Ba2ZnSO6 (R-3m)

Ba2ZnSO6 was derived from Ba2ZnTeO6 (R-3m) by replacing Te by S.

Structure relaxed by HSE06 in the program VASP. Relaxed separately: r2SCAN (VASP), the machine-learned potential PET-MAD-S 1.6 and PBEsol (VASP).

Computing times, on virtual CPUs of a shared Intel Xeon server
Method | k-points | One run
HSE06 (VASP) | 2×2×2 | 6.9 min on 12 CPUs
PBEsol (VASP) | 5×5×5 | 4.4 min on 2 CPUs
r2SCAN (VASP) | 5×5×5 | 3.2 min on 12 CPUs
PET-MAD-S 1.6 | n/a | under 1 s on 1 CPU
One run is the wall time to compute the 20-atom cell from scratch, at fixed geometry with those k-points, plus any analysis of its bands, orbitals and charges, which differs between methods. Semilocal runs correct the energies, forces and stresses of HSE06 (VASP) for a coarse k-mesh, and a single run's time leaves them out.

The formation energy's elemental references include the S8 molecule. The HSE06 k-mesh is coarse, which can put its gap about 0.1 eV off.

Property | HSE06 | r2SCAN | PET-MAD-S 1.6 | PBEsol
Band gap (eV) | 3.57 | 2.16 | n/a | 1.64
Formation energy (eV/atom) | −1.921 | −2.063 | n/a | −1.981
Volume per atom (Å³) | 12.37 | 12.46 | 12.37 | 12.25
Bulk modulus (GPa) | n/a | n/a | 124 | n/a
Harmonic-mean electron mass (m_e) | n/a | 0.374 | n/a | 0.349

In HSE06 the gap is nearly direct; the valence edge is mainly O p.

At 0 K, PET-MAD-S 1.6 finds no imaginary vibration in a supercell of 80 atoms.

The crystal is trigonal (R-3m). Its primitive cell in extended XYZ format, in Å:
20
Lattice="-5.5958 0 0 2.7979 -4.8461 0 2.7979 1.6154 9.1199" pbc="T T T"
O -1.622 -2.294 3.571
O 1.622 -0.936 5.549
O -2.798 -0.257 3.571
O 2.798 -2.974 5.549
O 1.622 -2.294 3.571
O -1.622 -0.936 5.549
O -4.402 -0.689 0.973
O 4.402 -2.541 8.146
O -2.798 -3.468 0.973
O 2.798 0.237 8.146
O -1.194 -0.689 0.973
O 1.194 -2.541 8.146
Zn -2.798 -1.615 1.95
Zn 2.798 -1.615 7.17
S 0 0 0
S 2.798 -1.615 4.56
Ba 0 0 3.494
Ba 0 -3.231 5.626
Ba 0 0 7.776
Ba 0 -3.231 1.344